Relaxed structures: LaPd2In

Films of LaPd2In with (10-10) faces were cut to different thicknesses. Each has the bulk's composition, and bare surfaces. The in-plane lattice was held at the bulk's, and all atoms relaxed.

The (10-10) surface of LaPd2In (P63/mmc), 4.0 Å film, relaxed in PBEsol (VASP):
8
Lattice="4.6265 0 0 0 9.2097 0 0 0 15.6704" pbc="T T F"
La 0 2.302 6.578
Pd 0 5.552 6.788
Pd 0 8.263 6.788
In 2.313 0 7.835
In 2.313 4.605 7.835
Pd 0 0.947 8.883
Pd 0 3.658 8.883
La 0 6.907 9.092

The (10-10) surface of LaPd2In (P63/mmc), 8.0 Å film, relaxed in PBEsol (VASP):
16
Lattice="4.6265 0 0 0 9.2097 0 0 0 19.6759" pbc="T T F"
Pd 0 5.516 6.747
Pd 0 8.299 6.747
La 0 2.302 6.771
In 2.313 4.661 7.751
In 2.313 9.154 7.751
Pd 0 0.723 9.16
Pd 0 3.882 9.16
La 0 6.907 9.236
La 2.313 2.302 10.44
Pd 2.313 5.327 10.516
Pd 2.313 8.487 10.516
In 0 0.056 11.925
In 0 4.549 11.925
Pd 2.313 0.911 12.928
Pd 2.313 3.694 12.928
La 2.313 6.907 12.904

The (10-10) surface of LaPd2In (P63/mmc), 12.0 Å film, relaxed in PBEsol (VASP):
24
Lattice="4.6265 0 0 0 9.2097 0 0 0 23.6814" pbc="T T F"
La 0 2.302 6.756
Pd 0 5.5 6.756
Pd 0 8.315 6.756
In 2.313 4.636 7.773
In 2.313 9.179 7.773
Pd 0 0.77 9.156
Pd 0 3.835 9.156
La 0 6.907 9.216
La 2.313 2.302 10.499
Pd 2.313 5.301 10.509
Pd 2.313 8.513 10.509
In 0 0 11.841
In 0 4.605 11.841
Pd 2.313 0.696 13.172
Pd 2.313 3.908 13.172
La 2.313 6.907 13.183
La 0 2.302 14.465
Pd 0 5.375 14.525
Pd 0 8.44 14.525
In 2.313 0.031 15.908
In 2.313 4.574 15.908
Pd 0 0.895 16.925
Pd 0 3.71 16.925
La 0 6.907 16.925
